CaNiF5 (Immm)

This crystal was built from CaCrF5 (Immm) by replacing Cr by Co, then replacing Co by Ni.

VASP relaxed the cell in r2SCAN, with PBE PAW potentials (F, Ca_sv, Ni), a 520 eV cutoff, Gaussian smearing of 0.02 eV. That geometry also served for the hybrid HSE06 (VASP). A copy was also relaxed with PBEsol (VASP).

Computing times, on virtual CPUs of a shared Intel Xeon server
Method | k-points | One run
r2SCAN (VASP) | 5×5×4 | 4.5 min on 16 CPUs
PBEsol (VASP) | 5×5×4 | 2.1 min on 12 CPUs
CAM-B3LYP (VASP) | 3×3×2 | 8.4 min on 16 CPUs
HSE06 (VASP) | 3×3×2 | 8 min on 16 CPUs
One run is the wall time to compute the 14-atom cell from scratch, at fixed geometry with those k-points, plus any analysis of its bands, orbitals and charges, which differs between methods.

Bulk CaNiF5 was computed with one antiparallel order, which can lower its symmetry. At its relaxed geometry under PBEsol, the parallel order ends about 40 meV per magnetic atom higher, and no other order was tried. That test may not hold for r2SCAN, which finds much larger moments.

Orthorhombic, Immm (No. 71), with a = 3.915 Å, b = 6.181 Å, c = 7.986 Å
F 2d (0, 1/2, 0), 4h (1/2, 0.203, 0), 4i (0, 0, 0.277)
Ca 2a (0, 0, 0)
Ni 2c (0, 0, 1/2)

Band gap (eV): r2SCAN gives 0.81, HSE06 gives 3.11, PBEsol gives 0.15
Formation energy (eV/atom): r2SCAN gives −2.907, PBEsol gives −2.584
Volume per atom (Å³): r2SCAN gives 13.80, PBEsol gives 13.65

In r2SCAN the gap is indirect; the valence edge is mainly Ni d and F p; the conduction edge is mainly Ni d and F p. CAM-B3LYP typically makes a semiconductor's gap 2.5 eV too wide. The hybrid CAM-B3LYP in the program VASP disagrees on the band gap, giving 6.45 eV. mBJ in the program VASP has no result, as it failed a test of convergence. The Bethe-Salpeter method HSE06+BSE in the program VASP has no result, as its attraction between an electron and a hole came out nearly as large as the gap, or larger.

At 0 K, the machine-learned potential SevenNet-0 finds no imaginary vibration in a supercell of 56 atoms.